Relaxed structures: ZrTiNiSi3

In ZrTiNiSi3, every Ti atom was replaced by Nb, Hf or Ta. Each began in the structure of ZrTiNiSi3, and the atoms and the lattice relaxed within its symmetry.

ZrTiNiSi3 (Amm2), relaxed in r2SCAN (our DFT code):
{"group": "Amm2", "cell": {"a": 3.612, "b": 3.725, "c": 13.457}, "sites": [["Ni", "2b", 0.5, 0, 0.5767], ["Si", "2a", 0, 0, 0.4643], ["Si", "2a", 0, 0, 0.7342], ["Si", "2b", 0.5, 0, 0.2321], ["Ti", "2a", 0, 0, 0.0935], ["Zr", "2b", 0.5, 0, 0.8992]]}

ZrTiNiSi3 (Amm2), relaxed in LDA (VASP):
{"group": "Amm2", "cell": {"a": 3.576, "b": 3.694, "c": 13.186}, "sites": [["Ni", "2b", 0.5, 0, 0.5774], ["Si", "2a", 0, 0, 0.462], ["Si", "2a", 0, 0, 0.7346], ["Si", "2b", 0.5, 0, 0.2328], ["Ti", "2a", 0, 0, 0.0929], ["Zr", "2b", 0.5, 0, 0.9003]]}

ZrTiNiSi3 (Amm2), relaxed in r2SCAN-L (VASP):
{"group": "Amm2", "cell": {"a": 3.625, "b": 3.719, "c": 13.496}, "sites": [["Ni", "2b", 0.5, 0, 0.5756], ["Si", "2a", 0, 0, 0.4642], ["Si", "2a", 0, 0, 0.7349], ["Si", "2b", 0.5, 0, 0.2324], ["Ti", "2a", 0, 0, 0.0941], ["Zr", "2b", 0.5, 0, 0.8988]]}

ZrTiNiSi3 (Amm2), relaxed in HSE06 (our DFT code):
{"group": "Amm2", "cell": {"a": 3.637, "b": 3.701, "c": 13.364}, "sites": [["Ni", "2b", 0.5, 0, 0.5767], ["Si", "2a", 0, 0, 0.4641], ["Si", "2a", 0, 0, 0.7349], ["Si", "2b", 0.5, 0, 0.2315], ["Ti", "2a", 0, 0, 0.0932], ["Zr", "2b", 0.5, 0, 0.8996]]}

ZrNbNiSi3 (Amm2), relaxed in PBEsol (our DFT code):
{"group": "Amm2", "cell": {"a": 3.632, "b": 3.717, "c": 13.525}, "sites": [["Nb", "2a", 0, 0, 0.0981], ["Ni", "2b", 0.5, 0, 0.5633], ["Si", "2a", 0, 0, 0.4599], ["Si", "2a", 0, 0, 0.7404], ["Si", "2b", 0.5, 0, 0.2381], ["Zr", "2b", 0.5, 0, 0.9002]]}

ZrNbNiSi3 (Amm2), relaxed in LDA (VASP):
{"group": "Amm2", "cell": {"a": 3.615, "b": 3.703, "c": 13.475}, "sites": [["Nb", "2a", 0, 0, 0.0981], ["Ni", "2b", 0.5, 0, 0.5626], ["Si", "2a", 0, 0, 0.4598], ["Si", "2a", 0, 0, 0.7408], ["Si", "2b", 0.5, 0, 0.2385], ["Zr", "2b", 0.5, 0, 0.9003]]}

ZrNbNiSi3 (Amm2), relaxed in HSE06 (our DFT code):
{"group": "Amm2", "cell": {"a": 3.637, "b": 3.755, "c": 13.543}, "sites": [["Nb", "2a", 0, 0, 0.098], ["Ni", "2b", 0.5, 0, 0.5628], ["Si", "2a", 0, 0, 0.4624], ["Si", "2a", 0, 0, 0.7397], ["Si", "2b", 0.5, 0, 0.2368], ["Zr", "2b", 0.5, 0, 0.9001]]}

ZrHfNiSi3 (Amm2), relaxed in r2SCAN (our DFT code):
{"group": "Amm2", "cell": {"a": 3.651, "b": 3.746, "c": 14.243}, "sites": [["Hf", "2a", 0, 0, 0.0976], ["Ni", "2b", 0.5, 0, 0.5559], ["Si", "2a", 0, 0, 0.4584], ["Si", "2a", 0, 0, 0.7444], ["Si", "2b", 0.5, 0, 0.2459], ["Zr", "2b", 0.5, 0, 0.8977]]}

ZrHfNiSi3 (Amm2), relaxed in PBEsol (our DFT code):
{"group": "Amm2", "cell": {"a": 3.62, "b": 3.747, "c": 14.014}, "sites": [["Hf", "2a", 0, 0, 0.0967], ["Ni", "2b", 0.5, 0, 0.5582], ["Si", "2a", 0, 0, 0.4553], ["Si", "2a", 0, 0, 0.7443], ["Si", "2b", 0.5, 0, 0.2468], ["Zr", "2b", 0.5, 0, 0.8988]]}

ZrHfNiSi3 (Amm2), relaxed in LDA (VASP):
{"group": "Amm2", "cell": {"a": 3.598, "b": 3.719, "c": 13.952}, "sites": [["Hf", "2a", 0, 0, 0.0967], ["Ni", "2b", 0.5, 0, 0.5583], ["Si", "2a", 0, 0, 0.4555], ["Si", "2a", 0, 0, 0.7442], ["Si", "2b", 0.5, 0, 0.2465], ["Zr", "2b", 0.5, 0, 0.8988]]}

ZrHfNiSi3 (Amm2), relaxed in HSE06 (our DFT code):
{"group": "Amm2", "cell": {"a": 3.669, "b": 3.728, "c": 14.23}, "sites": [["Hf", "2a", 0, 0, 0.0978], ["Ni", "2b", 0.5, 0, 0.5539], ["Si", "2a", 0, 0, 0.458], ["Si", "2a", 0, 0, 0.7456], ["Si", "2b", 0.5, 0, 0.2468], ["Zr", "2b", 0.5, 0, 0.8978]]}

ZrTaNiSi3 (Amm2), relaxed in PBEsol (our DFT code):
{"group": "Amm2", "cell": {"a": 3.618, "b": 3.721, "c": 13.529}, "sites": [["Ni", "2b", 0.5, 0, 0.5634], ["Si", "2a", 0, 0, 0.4598], ["Si", "2a", 0, 0, 0.7403], ["Si", "2b", 0.5, 0, 0.2386], ["Ta", "2a", 0, 0, 0.0976], ["Zr", "2b", 0.5, 0, 0.9002]]}

ZrTaNiSi3 (Amm2), relaxed in LDA (VASP):
{"group": "Amm2", "cell": {"a": 3.599, "b": 3.703, "c": 13.469}, "sites": [["Ni", "2b", 0.5, 0, 0.5632], ["Si", "2a", 0, 0, 0.4599], ["Si", "2a", 0, 0, 0.7404], ["Si", "2b", 0.5, 0, 0.2386], ["Ta", "2a", 0, 0, 0.0976], ["Zr", "2b", 0.5, 0, 0.9003]]}

ZrTaNiSi3 (Amm2), relaxed in r2SCAN-L (VASP):
{"group": "Amm2", "cell": {"a": 3.652, "b": 3.723, "c": 13.75}, "sites": [["Ni", "2b", 0.5, 0, 0.562], ["Si", "2a", 0, 0, 0.4626], ["Si", "2a", 0, 0, 0.7403], ["Si", "2b", 0.5, 0, 0.2378], ["Ta", "2a", 0, 0, 0.0986], ["Zr", "2b", 0.5, 0, 0.8987]]}

ZrTaNiSi3 (Amm2), relaxed in HSE06 (our DFT code):
{"group": "Amm2", "cell": {"a": 3.627, "b": 3.757, "c": 13.557}, "sites": [["Ni", "2b", 0.5, 0, 0.5626], ["Si", "2a", 0, 0, 0.4622], ["Si", "2a", 0, 0, 0.7398], ["Si", "2b", 0.5, 0, 0.2376], ["Ta", "2a", 0, 0, 0.0976], ["Zr", "2b", 0.5, 0, 0.9001]]}

ZrHfNiSi3 (Amm2), held on the lattice of ZrTiNiSi3, relaxed in r2SCAN (our DFT code):
{"group": "Amm2", "cell": {"a": 3.612, "b": 3.725, "c": 13.459}, "sites": [["Hf", "2a", 0, 0, 0.0955], ["Ni", "2b", 0.5, 0, 0.5629], ["Si", "2a", 0, 0, 0.4534], ["Si", "2a", 0, 0, 0.7432], ["Si", "2b", 0.5, 0, 0.2451], ["Zr", "2b", 0.5, 0, 0.8999]]}

ZrHfNiSi3 (Amm2), held on the lattice of ZrTiNiSi3, relaxed in PBEsol (our DFT code):
{"group": "Amm2", "cell": {"a": 3.594, "b": 3.717, "c": 13.266}, "sites": [["Hf", "2a", 0, 0, 0.0947], ["Ni", "2b", 0.5, 0, 0.5649], ["Si", "2a", 0, 0, 0.4505], ["Si", "2a", 0, 0, 0.7433], ["Si", "2b", 0.5, 0, 0.2457], ["Zr", "2b", 0.5, 0, 0.9009]]}

ZrHfNiSi3 (Amm2), held on the lattice of ZrTiNiSi3, relaxed in LDA (VASP):
{"group": "Amm2", "cell": {"a": 3.576, "b": 3.694, "c": 13.188}, "sites": [["Hf", "2a", 0, 0, 0.0945], ["Ni", "2b", 0.5, 0, 0.5652], ["Si", "2a", 0, 0, 0.4505], ["Si", "2a", 0, 0, 0.7433], ["Si", "2b", 0.5, 0, 0.2454], ["Zr", "2b", 0.5, 0, 0.9011]]}

ZrHfNiSi3 (Amm2), held on the lattice of ZrTiNiSi3, relaxed in HSE06 (our DFT code):
{"group": "Amm2", "cell": {"a": 3.637, "b": 3.701, "c": 13.365}, "sites": [["Hf", "2a", 0, 0, 0.0956], ["Ni", "2b", 0.5, 0, 0.5612], ["Si", "2a", 0, 0, 0.4522], ["Si", "2a", 0, 0, 0.7449], ["Si", "2b", 0.5, 0, 0.2457], ["Zr", "2b", 0.5, 0, 0.9004]]}
